Relaxed structures: SrCeNiO4

In SrCeNiO4, every Ni atom was replaced by Fe, Cu or Pd. Each began in the structure of SrCeNiO4, and the atoms and the lattice relaxed within its symmetry.

SrCePdO4 (I4mm), held on the lattice of SrCeNiO4, relaxed in PBE (GPAW):
{"group": "I4mm", "cell": {"a": 3.799, "c": 12.724}, "sites": [["Ce", "2a", 0, 0, 0.3594], ["O", "2a", 0, 0, 0.1965], ["O", "2a", 0, 0, 0.8212], ["O", "4b", 0, 0.5, 0.4838], ["Pd", "2a", 0, 0, 0.0125], ["Sr", "2a", 0, 0, 0.6428]]}
